Relaxed structures: Ru2CoCuAl8

In Ru2CoCuAl8, one Ru atom in 8 (next to 8 Al and 2 Co) was replaced by Fe or Pd. All runs used one cell of 48 atoms, in which the atoms and the lattice relaxed.

Fe substituting for Ru (next to 8 Al and 2 Co) in Ru2CoCuAl8 (P4/mmm), 1 in 8, relaxed in PBE:
{"group": "I4/mmm", "cell": {"a": 11.987, "c": 10.911}, "sites": [["Al", "16m", 0.1201, 0.1201, 0.3746], ["Al", "16m", 0.1217, 0.1217, 0.1302], ["Al", "32o", 0.1218, 0.3779, 0.3712], ["Co", "4d", 0, 0.5, 0.25], ["Co", "4e", 0, 0, 0.2538], ["Cu", "8h", 0.2494, 0.2494, 0.5], ["Fe", "2b", 0, 0, 0.5], ["Ru", "2a", 0, 0, 0], ["Ru", "4c", 0, 0.5, 0], ["Ru", "8f", 0.25, 0.25, 0.25]]}

Pd substituting for Ru (next to 8 Al and 2 Co) in Ru2CoCuAl8 (P4/mmm), 1 in 8, relaxed in PBE:
{"group": "I4/mmm", "cell": {"a": 12.037, "c": 10.93}, "sites": [["Al", "16m", 0.122, 0.122, 0.129], ["Al", "16m", 0.1237, 0.1237, 0.3707], ["Al", "32o", 0.1208, 0.377, 0.3716], ["Co", "4d", 0, 0.5, 0.25], ["Co", "4e", 0, 0, 0.2544], ["Cu", "8h", 0.2497, 0.2497, 0.5], ["Pd", "2b", 0, 0, 0.5], ["Ru", "2a", 0, 0, 0], ["Ru", "4c", 0, 0.5, 0], ["Ru", "8f", 0.25, 0.25, 0.25]]}
